Relaxed structures: SnSi4C5

In SnSi4C5, every Sn atom was replaced by Ge, Hf or Ta. Each began in the structure of SnSi4C5, and the atoms and the lattice relaxed within its symmetry.

GeSi4C5 (P3m1), relaxed in PBE (VASP):
{"group": "P3m1", "cell": {"a": 3.126, "c": 12.796}, "sites": [["C", "1a", 0, 0, 0.0494], ["C", "1a", 0, 0, 0.4444], ["C", "1b", "1/3", "2/3", 0.2473], ["C", "1b", "1/3", "2/3", 0.8522], ["C", "1c", "2/3", "1/3", 0.6565], ["Ge", "1a", 0, 0, 0.6011], ["Si", "1a", 0, 0, 0.1983], ["Si", "1b", "1/3", "2/3", 0.0008], ["Si", "1b", "1/3", "2/3", 0.3963], ["Si", "1c", "2/3", "1/3", 0.8037]]}

HfSi4C5 (P3m1), unstable to distortion according to a learned potential, relaxed in PBE (VASP) (doubtful):
{"group": "P3m1", "cell": {"a": 3.172, "c": 13.263}, "sites": [["C", "1a", 0, 0, 0.05], ["C", "1a", 0, 0, 0.43], ["C", "1b", "1/3", "2/3", 0.24], ["C", "1b", "1/3", "2/3", 0.8604], ["C", "1c", "2/3", "1/3", 0.6723], ["Hf", "1a", 0, 0, 0.5987], ["Si", "1a", 0, 0, 0.1946], ["Si", "1b", "1/3", "2/3", 0.0045], ["Si", "1b", "1/3", "2/3", 0.3852], ["Si", "1c", "2/3", "1/3", 0.8143]]}

TaSi4C5 (P3m1), relaxed in PBE (VASP):
{"group": "P3m1", "cell": {"a": 3.142, "c": 13.19}, "sites": [["C", "1a", 0, 0, 0.0499], ["C", "1a", 0, 0, 0.4325], ["C", "1b", "1/3", "2/3", 0.2414], ["C", "1b", "1/3", "2/3", 0.8589], ["C", "1c", "2/3", "1/3", 0.6688], ["Si", "1a", 0, 0, 0.1957], ["Si", "1b", "1/3", "2/3", 0.0044], ["Si", "1b", "1/3", "2/3", 0.388], ["Si", "1c", "2/3", "1/3", 0.8131], ["Ta", "1a", 0, 0, 0.5972]]}
